Relaxed structures: Nb2WMoO8

The amount of As in Nb2WMoO8 was varied, by putting it in place of one O atom (next to 1 Nb and 2 W) in cells of 36, 24 and 12 atoms. In each cell the atoms and the lattice relaxed.

As substituting for O (next to 1 Nb and 2 W) in Nb2WMoO8 (Pmmm), 4.17% As, relaxed in PBEsol (VASP):
36
Lattice="0 6.9117 0 0 0 7.1252 8.5374 0 0" pbc="T T T"
O 4.269 1.405 0.085
Nb 1.435 3.456 0.094
Nb 4.269 3.456 0.053
Nb 7.102 3.456 0.094
O 4.269 5.507 0.085
O 0 3.456 1.6
O 2.831 3.456 1.589
O 5.707 3.456 1.589
As 0 0 1.9
O 2.919 0 2.039
O 5.618 0 2.039
W 1.675 0 3.534
W 6.862 0 3.534
W 4.269 0 3.604
O 4.269 1.969 3.634
O 4.269 4.943 3.634
O 1.491 1.991 3.675
O 7.046 1.991 3.675
Mo 0 3.456 3.705
Mo 2.875 3.456 3.66
Mo 5.662 3.456 3.66
O 1.491 4.921 3.675
O 7.046 4.921 3.675
O 0 0 4.679
O 2.957 0 5.167
O 5.58 0 5.167
O 0 3.456 5.666
O 2.903 3.456 5.667
O 5.634 3.456 5.667
Nb 0 0 6.598
O 1.408 1.487 6.936
O 7.129 1.487 6.936
O 1.408 5.425 6.936
O 7.129 5.425 6.936
Nb 2.761 0 7.097
Nb 5.776 0 7.097

As substituting for O (next to 1 Nb and 2 W) in Nb2WMoO8 (Pmmm), 6.25% As, relaxed in PBEsol (VASP):
24
Lattice="5.7419 0 0 0 -6.8392 0 -2.8709 0 -7.3015" pbc="T T T"
Nb 0 0 -6.923
O 0 -3.42 -5.759
O 2.871 -3.42 -5.768
As 2.871 0 -5.382
O 0 0 -4.972
O -1.403 -4.873 -3.57
O 1.403 -4.873 -3.57
Mo 0 -3.42 -3.635
O -1.403 -1.966 -3.57
O 1.403 -1.966 -3.57
Mo 2.871 -3.42 -3.547
W 1.581 0 -3.499
W 4.16 0 -3.499
O 0 0 -2.276
O 2.871 0 -2.005
O 2.871 -3.42 -1.593
O 0 -3.42 -1.538
Nb 0 0 -0.411
O 1.509 -5.427 -0.156
O 4.233 -5.427 -0.156
O 1.509 -1.412 -0.156
O 4.233 -1.412 -0.156
Nb 1.421 -3.42 -0.003
Nb 4.321 -3.42 -0.003

As substituting for O (next to 1 Nb and 2 W) in Nb2WMoO8 (Pmmm), 12.5% As, relaxed in PBEsol (VASP):
12
Lattice="2.7984 0 0 0 6.8758 0 0 0 8.208" pbc="T T T"
Nb 1.399 3.438 0.067
O 0 3.438 1.45
As 0 0 2.155
W 1.399 0 4.207
O 1.399 2.017 4.457
O 1.399 4.859 4.457
Mo 0 3.438 4.807
O 0 0 5.694
O 0 3.438 6.65
Nb 0 0 7.658
O 1.399 1.47 7.927
O 1.399 5.406 7.927
